Crystal record: CaZn5Se6 (C2/m)

CaZn5Se6 was modelled from CaMg5Se6 (C2/m) by replacing Mg by Zn.

VASP relaxed the cell in r2SCAN, with PBE PAW potentials (Ca_sv, Zn, Se), a 450 eV cutoff, Gaussian smearing of 0.1 eV. That geometry also served for the hybrid HSE06 (VASP). A copy was also relaxed with PBEsol (GPAW).

Computing times, on virtual CPUs of a shared Intel Xeon server
Method | k-points | One run
r2SCAN (VASP) | 6×6×5 | not given
r2SCAN (GPAW) | 6×6×5 | 30 min on 8 CPUs
PBEsol (GPAW) | 6×6×5 | 8.2 min on 8 CPUs
HSE06 (VASP) | 3×3×3 | not given
One run is the wall time to compute the 12-atom cell from scratch, at fixed geometry with those k-points, plus any analysis of its bands, orbitals and charges, which differs between methods.

A machine-learned potential finds that this structure, once disturbed, distorts and gains at least 94 meV per atom.

The crystal is monoclinic (C2/m). Its primitive cell in fractional coordinates:
a, b, c = 6.692, 6.692, 6.685 Å; α, β, γ = 99.06°, 99.06°, 120.11°
Zn 0.5 0.5 0.5
Zn 0.6888 0.3112 0
Zn 0.3112 0.6888 0
Zn 0.8407 0.1593 0.5
Zn 0.1593 0.8407 0.5
Ca 0 0 0
Se 0.2416 0.2416 0.7132
Se 0.7584 0.7584 0.2868
Se 0.8856 0.5366 0.7503
Se 0.1144 0.4634 0.2497
Se 0.4634 0.1144 0.2497
Se 0.5366 0.8856 0.7503

Band gap (eV): r2SCAN gives 0.99, HSE06 gives 1.42, PBEsol gives 0.42
Formation energy (eV/atom): r2SCAN gives −0.807, PBEsol gives −0.660
Volume per atom (Å³): r2SCAN gives 20.48, PBEsol gives 19.70
Harmonic-mean electron mass (m_e): r2SCAN gives 0.490

In r2SCAN the gap is indirect; the valence edge is mainly Se p; the conduction edge is mainly Zn s and Se p.

At 0 K, the machine-learned potential PET-OMat-S finds it unstable, with imaginary vibration at the zone centre (down to 35i cm⁻¹).